Relaxed structures from a DFT study of interstitial Ru in TiO2 (P42/mnm)

They can include metastable forms and reference structures, such as a clean host or a free molecule. Learned potentials proposed many of the starting structures, and made any amorphous part.

A periodic cell (O52RuTi26, charge +2), relaxed in r2SCAN:
79
Lattice="9.1927 0 -2.9531 0 4.5963 -8.8593 4.5963 9.1927 0" pbc="T T T"
Ti 6.886 6.984 -10.352
O 8.276 10.044 -10.355
O 10.205 12.907 -10.4
O 8.202 5.472 -10.273
O 10.139 8.369 -10.309
Ti 11.522 11.396 -10.32
Ti 4.949 4.507 -8.866
Ru 2.315 4.687 -8.86
O 6.014 6.04 -8.85
O 10.598 6.018 -8.865
O 1.096 6.278 -8.864
O 3.232 7.769 -8.863
O 7.825 7.804 -8.863
Ti 4.595 9.188 -8.862
Ti 9.211 9.188 -8.861
O 5.974 10.635 -8.861
O 8.026 12.21 -8.859
O 12.459 12.356 -8.881
Ti 9.232 4.612 -8.828
O 10.586 10.633 -8.838
O 1.001 3.821 -7.486
O 3.662 5.42 -7.46
O 8.309 5.499 -7.41
Ti 2.294 6.915 -7.393
Ti 6.948 6.924 -7.364
O 5.54 8.321 -7.393
O 10.128 8.315 -7.385
O 8.277 10.045 -7.361
O 3.7 10.054 -7.376
O 12.926 10.074 -7.37
Ti 6.911 11.408 -7.355
Ti 11.601 11.461 -7.379
O 5.618 3.729 -7.325
O 3.215 3.193 -5.922
O 7.827 3.189 -5.89
Ti 4.598 4.601 -5.89
Ti 9.183 4.595 -5.896
O 5.976 6.027 -5.922
O 10.582 6.026 -5.927
O 3.236 7.785 -5.911
O 7.829 7.779 -5.894
Ti 4.64 9.135 -5.912
Ti 9.23 9.213 -5.914
O 5.99 10.607 -5.907
O 10.586 10.609 -5.927
O 10.135 3.777 -4.467
Ti 11.454 6.868 -4.464
O 12.79 10.056 -4.491
Ti 2.312 2.317 -4.426
Ti 6.826 2.327 -4.441
O 0.918 3.705 -4.431
O 5.488 3.719 -4.439
O 3.698 5.499 -4.44
O 8.284 5.486 -4.426
Ti 2.318 6.927 -4.437
Ti 6.922 6.877 -4.44
O 5.523 8.295 -4.422
O 10.103 8.299 -4.415
O 8.301 10.089 -4.432
O 3.22 3.192 -2.959
O 7.823 3.168 -2.971
Ti 9.237 4.579 -2.96
O 5.977 6.013 -2.951
O 10.585 5.994 -2.952
O 12.399 7.745 -2.962
Ti 4.637 9.187 -2.961
Ti 9.184 9.182 -2.987
Ti 8.86 0.067 -2.948
O 1.401 1.412 -2.949
O 5.963 1.436 -2.938
Ti 4.54 4.624 -2.945
O 3.249 7.764 -2.934
O 7.81 7.783 -2.941
Ti 2.29 2.321 -1.477
O 5.516 3.738 -1.483
O 3.673 5.473 -1.47
Ti 6.922 6.796 -1.509
O 3.662 0.825 -1.402
O 5.603 8.42 -1.381

A periodic cell (O52RuTi26, charge +4, atomic moments summing to 1.9 μB), relaxed in r2SCAN:
79
Lattice="9.1927 0 -2.9531 0 4.5963 -8.8593 4.5963 9.1927 0" pbc="T T T"
Ti 6.877 6.99 -10.364
O 10.183 12.913 -10.394
O 8.208 5.472 -10.265
O 10.12 8.358 -10.326
O 8.269 10.025 -10.337
Ti 11.516 11.397 -10.294
Ti 4.956 4.519 -8.873
O 5.981 6.046 -8.85
O 10.592 6.04 -8.869
O 1.195 6.199 -8.852
O 3.234 7.769 -8.852
O 7.82 7.796 -8.861
Ti 4.595 9.191 -8.853
O 5.965 10.618 -8.854
O 8.002 12.183 -8.856
O 12.449 12.354 -8.871
Ru 2.301 4.595 -8.85
Ti 9.26 4.643 -8.818
Ti 9.214 9.153 -8.822
O 10.58 10.617 -8.83
O 1.046 3.803 -7.494
O 3.529 5.386 -7.499
O 8.301 5.494 -7.414
Ti 6.924 6.933 -7.374
O 5.534 8.327 -7.38
O 10.124 8.307 -7.369
O 3.689 10.046 -7.363
O 8.28 10.017 -7.351
Ti 11.578 11.48 -7.379
O 5.582 3.728 -7.327
Ti 11.495 6.885 -7.316
Ti 2.293 7.086 -7.304
O 12.919 10.076 -7.349
Ti 6.924 11.312 -7.334
O 3.204 3.163 -5.923
O 7.81 3.193 -5.885
Ti 4.573 4.574 -5.879
Ti 9.125 4.585 -5.923
O 5.947 6.028 -5.933
O 10.573 6.024 -5.902
O 3.247 7.787 -5.879
O 7.817 7.77 -5.898
Ti 4.64 9.152 -5.899
Ti 9.263 9.206 -5.872
O 5.973 10.601 -5.886
O 10.579 10.599 -5.914
O 10.113 3.77 -4.451
Ti 6.896 6.908 -4.484
O 12.806 10.062 -4.471
Ti 2.305 2.305 -4.425
Ti 6.808 2.31 -4.419
O 0.918 3.715 -4.423
O 5.467 3.718 -4.45
O 3.675 5.483 -4.44
O 8.262 5.485 -4.43
Ti 11.467 6.86 -4.427
O 5.522 8.306 -4.404
O 10.088 8.296 -4.384
O 8.278 10.077 -4.419
O 3.225 3.189 -2.958
O 7.808 3.171 -2.97
Ti 9.181 4.641 -2.983
O 5.948 6.002 -2.969
Ti 9.13 9.148 -2.981
Ti 4.627 9.226 -2.971
Ti 8.838 0.076 -2.928
O 1.395 1.433 -2.919
O 5.942 1.438 -2.927
Ti 4.556 4.639 -2.943
O 10.571 5.992 -2.937
O 12.409 7.743 -2.947
O 3.245 7.761 -2.912
O 7.797 7.751 -2.931
Ti 2.273 2.474 -1.513
O 5.509 3.745 -1.481
O 3.661 5.465 -1.464
Ti 6.903 6.701 -1.544
O 3.556 0.79 -1.349
O 5.668 8.404 -1.347

A periodic cell (O52RuTi26), relaxed in r2SCAN:
79
Lattice="9.1927 0 -2.9531 0 4.5963 -8.8593 4.5963 9.1927 0" pbc="T T T"
O 10.174 12.813 -10.609
Ti 11.563 11.369 -10.382
O 8.252 5.486 -10.344
Ti 6.898 6.882 -10.327
O 10.099 8.43 -10.322
O 8.265 10.149 -10.336
Ti 5.291 4.098 -8.865
Ti 9.19 4.615 -8.853
Ru 3.303 5.384 -8.85
O 6.063 5.923 -8.858
O 1.195 6.143 -8.852
O 3.305 7.611 -8.859
O 7.786 7.83 -8.861
Ti 4.667 9.175 -8.88
Ti 9.142 9.241 -8.857
O 6.004 10.634 -8.865
O 10.499 10.765 -8.852
O 7.914 12.531 -8.854
O 12.236 12.504 -8.873
O 10.452 6.088 -8.8
O 0.91 3.75 -7.385
O 8.269 5.499 -7.361
Ti 6.914 6.876 -7.375
Ti 11.494 6.924 -7.363
O 5.506 8.28 -7.38
O 10.097 8.366 -7.42
O 3.683 10.047 -7.39
O 12.889 10.092 -7.416
O 8.281 10.15 -7.399
Ti 6.895 11.517 -7.37
Ti 2.176 6.967 -7.32
Ti 11.58 11.406 -7.312
O 5.577 3.635 -7.112
O 3.518 5.586 -6.916
O 5.963 10.621 -5.959
O 3.185 3.189 -5.882
O 7.85 3.171 -5.875
Ti 9.185 4.606 -5.92
O 6.002 6.014 -5.899
O 10.578 6.01 -5.919
O 7.803 7.803 -5.924
O 3.162 7.875 -5.854
Ti 4.624 9.112 -5.898
Ti 9.207 9.187 -5.933
O 10.622 10.58 -5.878
Ti 4.584 4.633 -5.828
Ti 2.292 2.287 -4.471
O 0.854 3.706 -4.472
O 10.111 8.287 -4.525
O 8.268 10.107 -4.53
Ti 6.859 2.339 -4.398
O 10.087 3.792 -4.425
O 8.258 5.499 -4.444
Ti 6.892 6.906 -4.446
Ti 11.467 6.9 -4.441
O 5.51 8.313 -4.431
O 12.852 10.066 -4.437
O 5.512 3.712 -4.323
O 3.694 5.553 -4.341
O 6.014 1.414 -2.958
O 1.263 1.472 -3.014
O 3.119 3.281 -3.017
Ti 9.144 4.634 -2.963
O 10.593 5.989 -2.987
O 12.438 7.747 -2.978
O 3.206 7.8 -2.95
O 7.813 7.76 -2.999
Ti 9.181 9.213 -3.034
Ti 9.118 0.009 -2.94
O 7.829 3.2 -2.93
Ti 4.514 4.578 -2.928
O 5.966 6.043 -2.926
Ti 4.598 9.212 -2.911
O 3.523 0.972 -1.935
Ti 2.179 2.35 -1.54
O 5.503 3.69 -1.466
Ti 6.878 6.909 -1.547
O 5.543 8.37 -1.47
O 3.674 5.456 -1.422

A periodic cell (O52RuTi26, charge +1, atomic moments summing to 0.9 μB), relaxed in r2SCAN:
79
Lattice="9.1927 0 -2.9531 0 4.5963 -8.8593 4.5963 9.1927 0" pbc="T T T"
O 10.18 12.815 -10.623
Ti 11.572 11.357 -10.391
O 8.255 5.491 -10.346
Ti 6.898 6.883 -10.323
O 10.099 8.438 -10.317
O 8.264 10.15 -10.34
Ti 5.327 4.058 -8.864
Ti 9.19 4.611 -8.854
Ru 3.335 5.333 -8.853
O 6.075 5.906 -8.86
O 1.206 6.143 -8.852
O 3.3 7.576 -8.858
O 7.778 7.831 -8.863
Ti 4.672 9.167 -8.882
Ti 9.136 9.251 -8.85
O 6.003 10.63 -8.864
O 10.489 10.788 -8.852
O 7.94 12.51 -8.852
O 12.225 12.513 -8.874
O 10.457 6.09 -8.802
O 0.914 3.751 -7.386
O 8.271 5.504 -7.36
Ti 6.911 6.874 -7.379
Ti 11.491 6.927 -7.356
O 5.502 8.274 -7.382
O 10.094 8.371 -7.42
O 3.683 10.037 -7.391
O 8.276 10.15 -7.393
O 12.896 10.09 -7.414
Ti 6.874 11.507 -7.356
Ti 2.154 6.987 -7.314
Ti 11.591 11.396 -7.306
O 5.587 3.637 -7.099
O 3.519 5.603 -6.956
O 5.962 10.618 -5.955
O 3.181 3.21 -5.89
O 7.85 3.172 -5.87
Ti 9.179 4.609 -5.929
O 5.988 6.018 -5.898
O 10.575 6.015 -5.915
O 7.8 7.804 -5.926
O 3.154 7.874 -5.854
Ti 4.62 9.104 -5.897
Ti 9.201 9.195 -5.939
O 10.624 10.578 -5.876
Ti 4.603 4.622 -5.822
Ti 2.303 2.292 -4.473
O 0.849 3.706 -4.47
O 10.099 8.294 -4.511
O 8.269 10.11 -4.518
Ti 6.868 2.335 -4.399
O 10.089 3.798 -4.428
O 3.691 5.548 -4.355
O 8.255 5.508 -4.441
Ti 6.901 6.914 -4.449
Ti 11.468 6.893 -4.446
O 5.508 8.309 -4.43
O 12.853 10.066 -4.439
O 5.5 3.715 -4.336
O 6.002 1.414 -2.96
O 1.272 1.473 -3.014
O 3.112 3.287 -3.019
Ti 9.132 4.646 -2.965
O 10.592 5.988 -2.988
O 12.443 7.745 -2.978
O 7.8 7.787 -2.99
Ti 9.199 9.205 -3.041
Ti 9.106 0.011 -2.941
O 7.825 3.201 -2.933
Ti 4.508 4.589 -2.926
O 5.967 6.043 -2.93
O 3.209 7.8 -2.945
Ti 4.608 9.205 -2.912
O 3.534 1.001 -1.899
Ti 2.156 2.37 -1.546
O 5.498 3.686 -1.47
Ti 6.866 6.904 -1.549
O 5.552 8.374 -1.463
O 3.67 5.452 -1.418

A periodic cell (O52RuTi26, charge +3, atomic moments summing to 1 μB), relaxed in r2SCAN:
79
Lattice="9.1927 0 -2.9531 0 4.5963 -8.8593 4.5963 9.1927 0" pbc="T T T"
Ti 6.878 6.986 -10.357
O 8.273 10.03 -10.352
O 10.205 12.909 -10.406
O 8.208 5.473 -10.27
O 10.142 8.378 -10.317
Ti 11.525 11.393 -10.316
Ti 4.971 4.488 -8.868
Ru 2.317 4.639 -8.86
O 5.996 6.036 -8.853
O 10.598 6.028 -8.869
O 1.139 6.271 -8.862
O 3.237 7.761 -8.864
O 7.825 7.799 -8.865
Ti 4.597 9.188 -8.86
O 5.976 10.631 -8.86
O 8.037 12.176 -8.859
O 12.465 12.355 -8.882
Ti 9.237 4.625 -8.823
Ti 9.217 9.173 -8.848
O 10.589 10.633 -8.838
O 1.045 3.829 -7.509
O 3.601 5.399 -7.491
O 8.308 5.497 -7.42
Ti 6.939 6.929 -7.369
Ti 2.283 6.979 -7.36
O 5.541 8.324 -7.391
O 10.132 8.314 -7.382
O 8.281 10.031 -7.358
O 3.699 10.052 -7.376
O 12.93 10.074 -7.361
Ti 6.927 11.372 -7.351
Ti 11.602 11.467 -7.379
O 5.616 3.729 -7.322
O 3.218 3.185 -5.924
O 7.826 3.192 -5.889
Ti 4.594 4.587 -5.884
Ti 9.164 4.599 -5.907
O 5.965 6.029 -5.931
O 10.582 6.03 -5.923
O 3.238 7.79 -5.906
O 7.827 7.775 -5.9
Ti 4.645 9.142 -5.912
Ti 9.243 9.212 -5.903
O 5.986 10.607 -5.903
O 10.587 10.607 -5.926
O 10.132 3.784 -4.468
Ti 6.914 6.883 -4.457
Ti 11.46 6.863 -4.456
O 12.798 10.062 -4.491
Ti 2.313 2.318 -4.434
Ti 6.822 2.322 -4.439
O 0.922 3.713 -4.431
O 5.483 3.722 -4.447
O 3.694 5.497 -4.445
O 8.277 5.488 -4.429
Ti 2.319 6.922 -4.414
O 5.525 8.302 -4.419
O 10.102 8.302 -4.403
O 8.297 10.085 -4.428
O 3.222 3.198 -2.962
O 7.823 3.166 -2.971
Ti 9.214 4.599 -2.971
O 5.971 6.013 -2.957
O 10.584 5.998 -2.951
O 12.416 7.751 -2.961
Ti 4.637 9.201 -2.969
Ti 9.172 9.165 -2.991
Ti 8.845 0.084 -2.947
O 1.401 1.422 -2.943
O 5.955 1.439 -2.936
Ti 4.55 4.641 -2.945
O 3.257 7.765 -2.928
O 7.81 7.774 -2.943
Ti 2.278 2.386 -1.504
O 5.516 3.742 -1.485
O 3.671 5.472 -1.468
Ti 6.933 6.766 -1.518
O 3.601 0.803 -1.37
O 5.645 8.428 -1.361

A periodic cell (O52RuTi26, charge +6, atomic moments summing to 1.9 μB), relaxed in r2SCAN:
79
Lattice="9.1927 0 -2.9531 0 4.5963 -8.8593 4.5963 9.1927 0" pbc="T T T"
O 10.336 13.051 -10.475
O 8.157 5.493 -10.32
Ti 6.937 7.157 -10.297
O 10.158 8.363 -10.34
O 8.285 9.99 -10.308
Ti 11.56 11.294 -10.3
Ti 4.987 4.603 -8.911
Ti 9.201 4.71 -8.878
O 10.577 6.043 -8.898
O 5.966 6.115 -8.857
O 1.259 6.185 -8.867
O 3.269 7.753 -8.86
O 7.927 12.219 -8.866
O 12.469 12.35 -8.903
Ru 2.074 4.518 -8.841
O 7.875 7.807 -8.822
Ti 9.309 9.137 -8.803
Ti 4.591 9.165 -8.822
O 5.962 10.607 -8.838
O 10.565 10.641 -8.825
O 3.466 5.326 -7.572
O 1.185 3.784 -7.452
O 5.579 3.77 -7.368
O 8.285 5.493 -7.439
O 5.568 8.346 -7.37
Ti 11.585 11.524 -7.426
Ti 6.941 6.959 -7.316
Ti 2.303 7.069 -7.319
O 10.187 8.312 -7.345
O 3.678 9.982 -7.332
O 8.343 9.989 -7.331
O 12.896 10.066 -7.341
Ti 6.995 11.206 -7.315
O 3.215 3.137 -5.922
O 7.838 3.213 -5.923
Ti 4.5 4.556 -5.937
Ti 9.163 4.649 -5.949
O 10.554 6.034 -5.924
O 5.93 6.055 -5.938
O 3.287 7.739 -5.886
O 7.849 7.752 -5.861
O 5.972 10.586 -5.875
O 10.576 10.659 -5.922
Ti 4.687 9.109 -5.838
Ti 9.364 9.228 -5.815
Ti 6.843 2.487 -4.494
O 0.911 3.736 -4.463
O 5.454 3.749 -4.483
O 10.128 3.789 -4.459
O 3.654 5.457 -4.458
Ti 6.852 6.883 -4.484
Ti 2.215 2.34 -4.413
O 8.256 5.477 -4.444
Ti 11.478 6.755 -4.435
Ti 2.359 6.914 -4.372
O 8.272 10.041 -4.426
O 12.712 10.063 -4.417
O 5.515 8.317 -4.339
O 10.266 8.414 -4.275
O 3.252 3.144 -2.976
O 7.813 3.23 -2.981
Ti 4.541 4.634 -2.97
Ti 9.171 4.648 -2.997
O 5.938 5.984 -2.969
O 1.364 1.445 -2.901
O 5.978 1.481 -2.927
O 10.533 6.011 -2.931
O 12.505 7.574 -2.947
O 3.264 7.732 -2.896
O 7.826 7.7 -2.924
Ti 8.936 9.154 -2.945
Ti 4.537 9.284 -2.91
Ti 11.942 9.31 -2.911
Ti 2.276 2.513 -1.515
O 5.521 3.777 -1.483
O 3.633 5.402 -1.471
Ti 6.912 6.611 -1.518
O 5.781 8.392 -1.394
O 3.485 0.719 -1.304

A periodic cell (O52RuTi26, charge +5, atomic moments summing to 2.8 μB), relaxed in r2SCAN:
79
Lattice="9.1927 0 -2.9531 0 4.5963 -8.8593 4.5963 9.1927 0" pbc="T T T"
Ti 6.886 7.017 -10.374
O 10.176 12.903 -10.393
O 8.216 5.483 -10.262
O 10.12 8.349 -10.338
O 8.269 10.035 -10.324
Ti 11.504 11.372 -10.282
Ti 5.047 4.549 -8.866
Ru 2.301 4.595 -8.851
O 10.607 6.036 -8.88
O 1.226 6.148 -8.859
O 6.003 6.075 -8.852
O 3.233 7.765 -8.856
O 7.831 7.801 -8.86
Ti 4.596 9.193 -8.852
O 5.965 10.622 -8.853
O 12.442 12.357 -8.877
Ti 9.271 4.664 -8.812
Ti 9.235 9.136 -8.82
O 10.585 10.608 -8.821
O 7.972 12.234 -8.849
O 1.053 3.83 -7.538
O 3.543 5.367 -7.537
O 8.306 5.499 -7.416
Ti 6.94 6.96 -7.363
O 5.543 8.335 -7.381
O 10.13 8.298 -7.365
O 3.684 10.039 -7.361
O 8.287 10.02 -7.359
O 12.923 10.075 -7.351
Ti 11.593 11.485 -7.382
O 5.589 3.723 -7.322
Ti 2.3 7.101 -7.298
Ti 6.927 11.269 -7.317
O 3.195 3.16 -5.931
O 7.808 3.193 -5.884
Ti 4.573 4.558 -5.872
Ti 9.112 4.579 -5.926
O 5.949 6.03 -5.939
O 10.571 6.014 -5.908
O 3.256 7.78 -5.875
O 7.819 7.778 -5.891
Ti 4.638 9.144 -5.903
Ti 9.277 9.211 -5.87
O 5.961 10.605 -5.879
O 10.581 10.596 -5.915
Ti 6.885 6.907 -4.496
O 12.799 10.067 -4.476
Ti 2.303 2.302 -4.425
Ti 6.793 2.304 -4.417
O 0.914 3.714 -4.425
O 5.464 3.717 -4.448
O 10.104 3.768 -4.442
O 3.677 5.478 -4.445
O 8.258 5.492 -4.434
Ti 11.448 6.832 -4.437
Ti 2.314 6.884 -4.351
O 5.519 8.311 -4.401
O 10.082 8.292 -4.38
O 8.284 10.075 -4.416
O 3.237 3.185 -2.967
O 7.804 3.181 -2.979
Ti 9.16 4.656 -2.983
O 5.94 6.008 -2.973
Ti 9.122 9.13 -2.981
Ti 4.625 9.238 -2.977
O 1.403 1.434 -2.915
O 5.95 1.435 -2.92
Ti 4.557 4.646 -2.94
O 10.559 5.989 -2.937
O 12.386 7.715 -2.946
O 3.243 7.758 -2.907
O 7.784 7.755 -2.922
Ti 13.343 9.241 -2.933
Ti 6.898 6.689 -1.552
Ti 2.27 2.518 -1.533
O 5.514 3.754 -1.483
O 3.653 5.457 -1.463
O 3.547 0.767 -1.304
O 5.654 8.423 -1.31

A periodic cell (O52RuTi26, charge +5, atomic moments summing to 2.8 μB), relaxed in r2SCAN:
79
Lattice="9.1927 0 -2.9531 0 4.5963 -8.8593 4.5963 9.1927 0" pbc="T T T"
O 8.277 5.522 -10.365
O 8.28 10.074 -10.38
O 10.07 12.954 -10.381
Ti 6.91 6.904 -10.308
O 10.122 8.331 -10.325
Ti 11.466 11.582 -10.324
Ti 9.158 4.716 -8.905
O 10.562 6.05 -8.861
O 1.375 6.069 -8.87
O 3.223 7.792 -8.86
Ti 9.182 9.217 -8.871
O 5.986 10.622 -8.894
O 10.556 10.643 -8.896
O 7.79 12.393 -8.884
O 12.354 12.431 -8.907
Ti 4.594 4.533 -8.83
O 5.999 6.014 -8.836
O 7.797 7.799 -8.847
Ti 4.662 9.118 -8.828
O 5.48 3.727 -7.376
O 0.907 3.763 -7.388
O 3.657 5.49 -7.398
O 8.281 5.491 -7.36
Ti 2.349 6.862 -7.405
Ti 6.88 6.86 -7.422
Ti 11.455 6.997 -7.445
O 10.072 8.365 -7.363
O 3.63 10.096 -7.446
O 8.231 10.113 -7.421
O 12.835 10.144 -7.402
Ti 11.446 11.536 -7.441
Ti 6.81 11.578 -7.384
O 5.532 8.349 -7.341
Ti 9.183 4.414 -6.009
O 5.892 6.044 -5.962
Ti 4.494 9.323 -5.953
Ti 9.159 9.43 -5.993
O 3.189 3.184 -5.919
O 7.804 3.163 -5.925
Ti 4.482 4.6 -5.88
O 3.176 7.82 -5.895
O 5.938 10.653 -5.929
O 10.543 10.682 -5.923
O 10.422 6.151 -5.761
O 7.932 7.694 -5.756
Ti 2.263 2.28 -4.455
O 0.916 3.734 -4.479
O 5.511 3.752 -4.452
O 5.461 8.399 -4.456
Ti 6.877 2.322 -4.446
O 10.12 3.756 -4.446
O 8.114 5.367 -4.437
O 3.635 5.493 -4.408
Ti 6.441 6.896 -4.435
Ru 9.18 6.92 -4.441
Ti 11.911 6.951 -4.45
O 10.238 8.48 -4.442
O 8.235 10.09 -4.438
O 12.844 10.094 -4.429
O 10.424 6.155 -3.123
O 7.935 7.699 -3.123
O 1.355 1.476 -2.956
O 5.952 1.494 -2.958
O 3.209 3.181 -2.974
O 7.81 3.165 -2.96
Ti 4.579 4.513 -2.975
O 3.257 7.807 -3.025
Ti 4.583 9.334 -2.952
Ti 9.192 4.413 -2.896
O 5.903 6.039 -2.905
O 12.463 7.804 -2.919
Ti 9.166 9.437 -2.87
Ti 2.305 2.377 -1.478
O 5.517 3.705 -1.482
O 3.703 5.448 -1.472
O 5.525 8.354 -1.526
O 3.647 0.921 -1.448
Ti 6.907 6.843 -1.439
Ti 0.088 0.052 -0.048

A periodic cell (O128RuTi64, charge +2), relaxed in r2SCAN:
193
Lattice="-9.1927 -9.1927 0 9.1927 -9.1927 0 0 -9.1927 11.8124" pbc="T T T"
O -1.375 -15.205 0
Ti 4.585 -13.8 0.006
O -3.218 -12.374 -0.001
O 1.393 -12.378 0.001
O 5.979 -12.403 0
O -5.764 -10.785 0
O -1.398 -10.593 0
O 3.207 -10.595 -0.001
O 7.755 -10.614 0
Ti -4.26 -9.292 -0.001
Ti 4.601 -9.197 0.003
Ru -6.891 -9.133 0
Ti 8.851 -9.122 0.002
O -3.156 -7.785 0.001
O 1.392 -7.786 0
O 5.995 -7.788 0
O -5.978 -6.03 0.001
O -1.387 -5.986 0
Ti 4.582 -4.592 0.002
O -8.21 -9.974 1.374
O -5.552 -8.383 1.393
O -0.99 -17.51 1.546
Ti 2.278 -16.06 1.484
Ti -2.333 -16.034 1.48
O -3.694 -14.673 1.47
O 0.933 -14.623 1.509
O -5.522 -12.936 1.497
O -0.899 -12.903 1.468
O 3.686 -12.899 1.477
Ti -6.884 -11.566 1.51
Ti -2.235 -11.536 1.486
Ti 2.3 -11.481 1.475
Ti 6.863 -11.547 1.506
O -3.613 -10.08 1.545
O 0.905 -10.084 1.471
O 5.507 -10.091 1.476
O -0.902 -8.292 1.481
O 3.698 -8.295 1.47
Ti -2.265 -6.867 1.5
Ti 2.302 -6.896 1.475
O -3.686 -5.49 1.476
O 0.914 -5.481 1.474
O -0.911 -3.71 1.477
O 1.39 -16.983 2.945
Ti 4.582 -13.802 2.948
O -5.992 -10.595 2.939
O 7.836 -10.623 2.935
Ti 0.008 -9.195 2.943
Ti 4.607 -9.187 2.936
O -3.232 -7.771 2.938
Ti 0.009 -18.39 3.001
O -3.22 -16.96 2.964
O -1.397 -15.178 2.954
O 3.204 -15.199 2.954
Ti -4.592 -13.797 2.985
Ti 0.005 -13.777 2.975
O -7.806 -12.377 2.954
O -3.195 -12.399 2.955
O 1.385 -12.368 2.96
O 5.986 -12.389 2.968
O -1.372 -10.614 2.964
O 3.204 -10.591 2.952
Ti -4.606 -9.19 2.999
O 1.397 -7.791 2.951
O -1.389 -6 2.963
O 3.212 -6.008 2.958
Ti 0.002 -4.609 2.952
O 0.907 -19.283 4.438
O -0.892 -17.485 4.419
O 3.692 -17.487 4.437
Ti -2.296 -16.081 4.423
Ti 2.294 -16.078 4.441
O -3.693 -14.685 4.445
O 0.9 -14.685 4.433
O 5.496 -14.688 4.428
O -5.497 -12.889 4.431
O -0.903 -12.888 4.446
O 3.692 -12.891 4.425
O 8.295 -12.891 4.426
Ti -2.299 -11.499 4.428
Ti 2.298 -11.489 4.415
Ti 6.914 -11.48 4.442
O -3.706 -10.094 4.423
O 0.909 -10.08 4.434
O 5.51 -10.085 4.421
O -0.91 -8.298 4.422
O 3.691 -8.303 4.431
Ti -2.314 -6.907 4.443
Ti 2.304 -6.898 4.423
O 0.907 -5.492 4.422
Ti -6.879 -11.485 4.454
O -1.397 -19.776 5.908
Ti 0.002 -18.376 5.935
Ti 4.598 -18.386 5.933
O -3.197 -16.993 5.902
O 1.391 -16.981 5.905
O -5.995 -15.187 5.908
O -1.399 -15.191 5.914
O 3.197 -15.187 5.903
Ti -4.595 -13.785 5.928
Ti -0.003 -13.791 5.92
Ti 4.601 -13.781 5.886
O -7.791 -12.386 5.902
O -3.198 -12.385 5.915
O 1.401 -12.387 5.909
O 5.996 -12.385 5.898
O -5.987 -10.593 5.907
O -1.399 -10.582 5.906
O 3.207 -10.593 5.906
Ti 0.002 -9.184 5.88
Ti 4.599 -9.194 5.877
O -3.194 -7.802 5.909
O 1.392 -7.789 5.905
O -1.396 -6 5.899
Ti 0.001 -4.595 5.891
O -0.902 -22.082 7.366
Ti -2.293 -20.688 7.386
Ti 2.292 -20.68 7.396
O -3.703 -19.287 7.389
O 0.907 -19.272 7.379
O -5.501 -17.488 7.374
O -0.913 -17.491 7.39
O 3.69 -17.493 7.38
Ti -6.903 -16.08 7.37
Ti -2.317 -16.097 7.367
Ti 2.296 -16.086 7.387
Ti 6.906 -16.082 7.387
O -8.291 -14.685 7.379
O -3.699 -14.687 7.386
O 0.905 -14.683 7.389
O 5.501 -14.687 7.367
O -5.504 -12.891 7.388
O -0.899 -12.89 7.386
O 3.696 -12.89 7.382
Ti -2.28 -11.476 7.372
Ti 2.31 -11.486 7.356
O -3.683 -10.084 7.39
O 0.907 -10.09 7.376
O -0.888 -8.293 7.394
Ti 0.002 -22.974 8.837
O -1.375 -19.807 8.849
Ti -4.605 -18.385 8.809
O 5.971 -16.961 8.847
O -1.393 -15.191 8.848
Ti 4.601 -13.806 8.823
O -3.21 -12.387 8.847
Ti 0.016 -9.2 8.819
O -3.196 -21.593 8.857
O 1.384 -21.561 8.852
O 3.202 -19.784 8.861
Ti -0.009 -18.389 8.876
Ti 4.59 -18.38 8.868
O -7.801 -16.982 8.868
O -3.234 -16.961 8.874
O 1.395 -16.983 8.86
O -5.989 -15.198 8.857
O 3.211 -15.201 8.854
O 7.796 -15.18 8.859
Ti -4.616 -13.793 8.865
Ti -0.006 -13.794 8.862
O 1.386 -12.377 8.857
O -1.358 -10.62 8.878
O 3.202 -10.595 8.872
O 0.934 -23.814 10.304
O -0.899 -22.096 10.344
O 3.683 -22.093 10.338
Ti -2.254 -20.745 10.33
Ti 2.296 -20.679 10.338
O -3.612 -19.272 10.267
O 0.901 -19.279 10.341
O 5.501 -19.284 10.331
O -0.909 -17.486 10.335
O 3.694 -17.489 10.341
O 8.203 -17.512 10.267
Ti -6.909 -16.057 10.326
Ti 2.297 -16.095 10.335
Ti -2.281 -16.045 10.311
Ti 6.845 -16.049 10.327
O -3.689 -14.68 10.337
O 0.912 -14.674 10.337
O 5.498 -14.675 10.341
O -0.914 -12.9 10.336
O 3.671 -12.938 10.314
Ti 2.316 -11.573 10.3
Ti -2.344 -11.53 10.307
O -5.55 -17.574 10.421
O 0.986 -9.972 10.436
O 1.102 -25.919 11.81
Ti 0.044 -23.005 11.81
Ti -0.004 -18.379 11.809
O 3.207 -15.193 11.811
Ti -0.002 -13.787 11.808
O 1.376 -12.347 11.811
